Orthorhombic RhPt2Zn from first principles

The starting structure is a calculated one from the Alexandria database (agm003186680).

How was it computed?
Our DFT code relaxed the cell in r2SCAN, with our DFT code's soft PAW datasets, plane waves to 500 eV, Gaussian smearing of 0.1 eV. A copy was also relaxed with the hybrid HSE06 (our DFT code), PBEsol (VASP) and the machine-learned potential PET-OMat-S.

Computing times, on virtual CPUs of a shared AMD EPYC server
Method | k-points | One run
r2SCAN (our DFT code) | 8×8×13 | 33 s on 1 CPU
r2SCAN (GPAW) | 8×8×13 | not given
PBEsol (VASP) | 8×8×13 | not given
OFR2 (VASP) | 8×8×13 | not given
r2SCAN+SOC (our DFT code) | 8×8×13 | 64 s on 1 CPU
HSE06 (our DFT code) | 7×7×11 | 29 s on 4 CPUs
HSEsol (our DFT code) | 7×7×11 | 29 s on 4 CPUs
PET-OMat-S | n/a | under 1 s on 1 CPU
PBEsol+DMFT (w2dynamics) | 16×10×10 | not given
One run is the wall time to compute the 4-atom cell from scratch, at fixed geometry with those k-points, plus any analysis of its bands, orbitals and charges, which differs between methods. DMFT's k-points and times are for primitive cells, which can have fewer atoms, and one run covers its bands and all the iterations of its loop.

The Fermi velocity is from interpolated bands, which at times puts it 10 to 20% too low. HSE06 tends to make a metal's bands too wide and its moments too large, so a GGA is often nearer to measurement. The density of states is a broadened average over interpolated bands, and can be 20% or more from the value at the Fermi level itself.

Where are the atoms?
The crystal is orthorhombic (Cmmm). Its primitive cell in POSCAR format:
RhPt2Zn
1.0
-4.6932 -0.0046 0
1.4568 -4.4613 0
0 0 2.742
Zn Rh Pt
1 1 2
Direct
0.5 0.5 0
0 0 0
0 0.5 0.5
0.5 0 0.5

What does the calculation predict?
Property | r2SCAN | HSE06 | PBEsol | PET-OMat-S
Formation energy (eV/atom) | −0.342 | −0.395 | −0.302 | −0.307
Volume per atom (Å³) | 14.36 | 14.28 | 14.14 | 14.72
Bulk modulus (GPa) | n/a | 238 | 250 | 207
Density of states at E_F (states/eV per atom) | 0.73 | 0.58 | 0.76 | n/a
Shear modulus (GPa) | n/a | 106 | 106 | 84
Debye temperature from elasticity (K) | n/a | 350 | 350 | 315
Highest phonon at Γ (cm⁻¹) | 227 | 233 | 232 | 212
Mean Fermi velocity (10⁵ m/s) | 5.4 | 6.3 | 5.2 | n/a

It has no band gap in r2SCAN, and the states at the Fermi level are mainly Rh d and Pt d. It has none in HSE06 or HSEsol either. Dynamical mean-field theory (PBEsol+DMFT in w2dynamics; U = 4.5 eV and J = 0.67 eV on Rh d) describes the paramagnet at 600 K. Such results depend on U and J. The paramagnet is a Fermi liquid. It has a mass enhancement of 1.1 and no large unscreened d moment.

What is known of its stability?
At 0 K, r2SCAN finds no imaginary vibration at the zone centre.